Relaxed structures: MoC

One point defect at a time was put into MoC: B interstitial; H interstitial. The perfect cell has 36 atoms. Its lattice was held, and the atoms relaxed.

A neutral B interstitial in MoC (P-6m2), 36-atom cell, relaxed in PBE (Quantum ESPRESSO):
{"group": "R3m", "cell": {"a": 8.739, "c": 16.945}, "sites": [["B", "3a", 0, 0, 0.8598], ["C", "9b", 0.1098, 0.2196, 0.3592], ["C", "9b", 0.1101, 0.2202, 0.86], ["C", "9b", 0.1105, 0.5552, 0.6941], ["C", "9b", 0.1106, 0.2212, 0.5267], ["C", "9b", 0.1107, 0.2214, 0.1933], ["C", "9b", 0.1108, 0.2215, 0.6934], ["Mo", "9b", 0.2189, 0.4379, 0.4412], ["Mo", "9b", 0.2192, 0.4383, 0.6122], ["Mo", "9b", 0.2221, 0.4442, 0.2763], ["Mo", "9b", 0.2221, 0.4443, 0.9434], ["Mo", "9b", 0.2222, 0.4443, 0.1099], ["Mo", "9b", 0.2222, 0.4443, 0.7768]]}

A neutral H interstitial in MoC (P-6m2), 36-atom cell, relaxed in PBE (Quantum ESPRESSO):
{"group": "R3m", "cell": {"a": 8.739, "c": 16.945}, "sites": [["C", "9b", 0.1081, 0.5541, 0.3618], ["C", "9b", 0.1082, 0.5541, 0.5293], ["C", "9b", 0.1106, 0.2212, 0.5293], ["C", "9b", 0.1108, 0.2216, 0.3623], ["C", "9b", 0.111, 0.2219, 0.0288], ["C", "9b", 0.1111, 0.2221, 0.1958], ["H", "3a", 0, 0, 0.7757], ["Mo", "9b", 0.2189, 0.4378, 0.4457], ["Mo", "9b", 0.2216, 0.1108, 0.1122], ["Mo", "9b", 0.2219, 0.1109, 0.9455], ["Mo", "9b", 0.2221, 0.1111, 0.279], ["Mo", "9b", 0.2222, 0.4443, 0.2792], ["Mo", "9b", 0.2222, 0.4444, 0.1124]]}
